Orthorhombic LiFeSiO4 from first principles

The starting structure is Materials Project mp-863368.

VASP relaxed the atoms and the lattice in PBE+U, with PBE PAW potentials (Li_sv, O, Si, Fe_pv), a 520 eV cutoff, Gaussian smearing of 0.05 eV, U = 5.3 eV on Fe d and 2×4×5 k-points along the computed cell's own vectors. r2SCAN was run once at that geometry, with no U, from the same starting spins. The spins are collinear and spin–orbit coupling is left out, so no moment has an orbital part. An atom's moment is the part within a sphere round it, so the atoms' moments needn't add up to the cell's. In a test, such moments on V to Ni lay typically 0.2 to 0.4 μB from measured ordered moments. In a test, a search of spin orders like the one below ended with antiparallel spins for three in four known antiferromagnets, and with parallel ones for seven in eight ferromagnets.

Computing times, on virtual CPUs of a shared Intel Xeon server
Method | k-points | Work | Runs | Total CPU time
PBE+U (VASP) | 2×4×5 | 1 cell of 28 atoms, relaxed | 6 | 2.2 h
r2SCAN (VASP) | 2×4×5 | 1 cell of 28 atoms, fixed geometry | 1 | 56 min
A total includes any relaxation, mostly from another method's geometry, and further runs for band edges, spin states, other properties or references, whose cells and meshes can differ.

The PBE+U formation energy is against the pure elements, each relaxed by the same method but with no U on Fe. It includes the fitted corrections of Wang et al. (2021) that the Materials Project uses: −0.687 eV for each O and −2.256 eV for each Fe. In a test on known compounds, such values lay typically 0.05 eV per atom from measured enthalpies, and over 0.18 in one case of ten. It doesn't show whether the crystal is stable against other compounds.

The crystal is orthorhombic (Pnma). Its 28-atom cell in extended XYZ format, in Å:
28
Lattice="10.1902 0 0 0 5.8574 0 0 0 4.7956" pbc="T T T"
Li 5.095 0 0
Li 5.095 2.929 0
Li 0 2.929 2.398
Li 0 0 2.398
O 4.529 1.464 1.496
O 6.126 1.464 3.736
O 3.342 5.655 3.433
O 3.342 3.132 3.433
O 8.437 5.655 3.76
O 8.437 3.132 3.76
O 1.031 1.464 3.458
O 9.624 1.464 0.902
O 0.566 4.393 3.894
O 9.159 4.393 1.338
O 6.849 2.726 1.362
O 6.849 0.203 1.362
O 1.753 2.726 1.035
O 1.753 0.203 1.035
O 4.064 4.393 1.06
O 5.661 4.393 3.3
Si 9.239 4.393 4.514
Si 4.144 4.393 2.679
Si 6.046 1.464 2.116
Si 0.951 1.464 0.282
Fe 7.875 1.464 4.774
Fe 2.78 1.464 2.419
Fe 7.41 4.393 2.376
Fe 2.315 4.393 0.021

Spin moments in μB, in the same order of atoms:
PBE+U: 0.00 0.00 0.00 0.00 −0.08 0.07 −0.01 −0.01 0.01 0.01 −0.07 0.08 0.08 −0.07 −0.01 −0.01 0.01 0.01 0.07 −0.08 0.00 0.00 0.00 0.00 4.32 −4.32 −4.32 4.32
r2SCAN: 0.00 0.00 0.00 0.00 −0.10 0.09 −0.02 −0.02 0.02 0.02 −0.09 0.10 0.10 −0.09 −0.02 −0.02 0.02 0.02 0.09 −0.10 0.00 0.00 0.00 0.00 4.15 −4.15 −4.15 4.15

Property | Method and value
Net spin moment of the 28-atom cell | PBE+U gives 0.00 μB, r2SCAN gives 0.00 μB
Formation energy | PBE+U gives −2.546 eV/atom
Volume | PBE+U gives 10.22 Å³ per atom

In PBE+U the state given has antiparallel spins that cancel, and a gap at the computed k-points. Its spins started with sizes of 5 μB on Fe. The crystal was first relaxed from a start with parallel spins, and two other patterns of signs were then tried at that geometry. The lower lay 63 meV per atom of Fe below the first state, so it was relaxed in its turn and is the one given. The first had parallel spins, with a net moment of 20.00 μB for this cell. An order that wasn't tried may lie lower. The relaxation kept the symmetry of the atoms and their starting spins. Any distortions of under 0.02 Å were then averaged out.